Relaxed structures: Hf2SiAs3

In Hf2SiAs3, one As atom in 12 (8-fold site) was replaced by P, Ge or Pb. All runs used one cell of 24 atoms, in which the atoms and the lattice relaxed.

Hf2SiAs3 (P-4m2), relaxed in r2SCAN (VASP):
{"group": "P-4m2", "cell": {"a": 3.643, "c": 8.165}, "sites": [["As", "1a", 0, 0, 0], ["As", "2g", 0, 0.5, 0.6159], ["Hf", "2g", 0, 0.5, 0.2652], ["Si", "1b", 0.5, 0.5, 0]]}

Hf2SiAs3 (P-4m2), relaxed in PBEsol (VASP):
{"group": "P-4m2", "cell": {"a": 3.618, "c": 8.1}, "sites": [["As", "1a", 0, 0, 0], ["As", "2g", 0, 0.5, 0.6141], ["Hf", "2g", 0, 0.5, 0.2642], ["Si", "1b", 0.5, 0.5, 0]]}

P substituting for As (8-fold site) in Hf2SiAs3 (P-4m2), 1 in 12, relaxed in r2SCAN (VASP):
{"group": "I-4m2", "cell": {"a": 7.253, "c": 16.316}, "sites": [["As", "2b", 0, 0, 0.5], ["As", "4f", 0, 0.5, 0.5002], ["As", "8i", 0, 0.2505, 0.8077], ["As", "8i", 0, 0.251, 0.308], ["Hf", "8i", 0, 0.2471, 0.1315], ["Hf", "8i", 0, 0.2498, 0.6322], ["P", "2a", 0, 0, 0], ["Si", "8g", 0.2459, 0.2459, 0]]}

P substituting for As (8-fold site) in Hf2SiAs3 (P-4m2), 1 in 12, relaxed in PBEsol (VASP):
{"group": "I-4m2", "cell": {"a": 7.202, "c": 16.189}, "sites": [["As", "2b", 0, 0, 0.5], ["As", "4f", 0, 0.5, 0.5001], ["As", "8i", 0, 0.2507, 0.8067], ["As", "8i", 0, 0.251, 0.3071], ["Hf", "8i", 0, 0.2468, 0.1311], ["Hf", "8i", 0, 0.2497, 0.6317], ["P", "2a", 0, 0, 0], ["Si", "8g", 0.2458, 0.2458, 0]]}

Ge substituting for As (8-fold site) in Hf2SiAs3 (P-4m2), 1 in 12, relaxed in r2SCAN (VASP):
{"group": "I-4m2", "cell": {"a": 7.266, "c": 16.372}, "sites": [["As", "2b", 0, 0, 0.5], ["As", "4f", 0, 0.5, 0.0003], ["As", "8i", 0, 0.2491, 0.3078], ["As", "8i", 0, 0.2507, 0.8074], ["Ge", "2a", 0, 0, 0], ["Hf", "8i", 0, 0.2498, 0.6321], ["Hf", "8i", 0, 0.2503, 0.1332], ["Si", "8g", 0.2464, 0.2464, 0]]}

Ge substituting for As (8-fold site) in Hf2SiAs3 (P-4m2), 1 in 12, relaxed in PBEsol (VASP):
{"group": "I-4m2", "cell": {"a": 7.219, "c": 16.242}, "sites": [["As", "2b", 0, 0, 0.5], ["As", "4f", 0, 0.5, 0.0003], ["As", "8i", 0, 0.2491, 0.3071], ["As", "8i", 0, 0.2505, 0.8067], ["Ge", "2a", 0, 0, 0], ["Hf", "8i", 0, 0.2499, 0.6316], ["Hf", "8i", 0, 0.2506, 0.1327], ["Si", "8g", 0.2466, 0.2466, 0]]}

Pb substituting for As (8-fold site) in Hf2SiAs3 (P-4m2), 1 in 12, relaxed in r2SCAN (VASP):
{"group": "I-4m2", "cell": {"a": 7.356, "c": 16.428}, "sites": [["As", "2b", 0, 0, 0.5], ["As", "4f", 0, 0.5, 0.0013], ["As", "8i", 0, 0.2463, 0.308], ["As", "8i", 0, 0.2505, 0.8077], ["Hf", "8i", 0, 0.2504, 0.6328], ["Hf", "8i", 0, 0.2573, 0.1369], ["Pb", "2a", 0, 0, 0], ["Si", "8g", 0.2441, 0.2441, 0.5]]}

Pb substituting for As (8-fold site) in Hf2SiAs3 (P-4m2), 1 in 12, relaxed in PBEsol (VASP):
{"group": "I-4m2", "cell": {"a": 7.307, "c": 16.29}, "sites": [["As", "2b", 0, 0, 0.5], ["As", "4f", 0, 0.5, 0.001], ["As", "8i", 0, 0.2459, 0.3074], ["As", "8i", 0, 0.2498, 0.8071], ["Hf", "8i", 0, 0.2507, 0.6323], ["Hf", "8i", 0, 0.258, 0.136], ["Pb", "2a", 0, 0, 0], ["Si", "8g", 0.2442, 0.2442, 0.5]]}
